Orthorhombic Zr2Ti2MoN5 from first principles

Zr2Ti2MoN5 was built from Zr2Ti2VN5 (Immm; itself made from TiN by substitution) by replacing V by Mo.

Quantum ESPRESSO relaxed the cell in PBE, with GBRV 1.5 ultrasoft PBE pseudopotentials, cutoffs of 40 Ry for the orbitals and 320 Ry for the density, and Gaussian smearing of 0.1 eV. A copy was also relaxed with the machine-learned potential PET-OMat-S and r2SCAN (our DFT code).

Computing times, on virtual CPUs of a shared Intel Xeon (Granite Rapids) server
Method | k-points | One run
PBE (Quantum ESPRESSO) | 10×10×10 | 2.9 min on 8 CPUs
r2SCAN (our DFT code) | 10×10×10 | not given
PET-OMat-S | n/a | under 1 s on 1 CPU
One run is the wall time to compute the 10-atom cell from scratch, at fixed geometry with those k-points, plus any analysis of its bands, orbitals and charges, which differs between methods.

A machine-learned potential finds that this structure, once disturbed, distorts and gains at least 9 meV per atom. The density of states is a broadened average over interpolated bands, and can be 20% or more from the value at the Fermi level itself.

data_Zr2Ti2MoN5
_symmetry_space_group_name_H-M 'Immm'
_symmetry_Int_Tables_number 71
_cell_length_a 3.096
_cell_length_b 4.422
_cell_length_c 15.709
_cell_angle_alpha 90
_cell_angle_beta 90
_cell_angle_gamma 90
loop_
_atom_site_label
_atom_site_fract_x
_atom_site_fract_y
_atom_site_fract_z
N1 0 0.5 0.2051
N2 0.5 0 0.1049
N3 0 0.5 0
Ti1 0 0 0.2036
Mo1 0 0 0
Zr1 0 0 0.3991

Method | Formation energy (eV/atom) | Volume per atom (Å³) | Bulk modulus (GPa) | Density of states at E_F (states/eV per atom)
PBE | −1.392 | 10.75 | n/a | 0.54
PET-OMat-S | −1.451 | 10.76 | 264 | n/a
r2SCAN | −1.563 | 10.68 | n/a | 0.52

It has no band gap in PBE, and the states at the Fermi level are mainly Ti d and Mo d.

At 0 K, PET-OMat-S finds it unstable, with imaginary vibration in a supercell of 80 atoms (down to 208i cm⁻¹).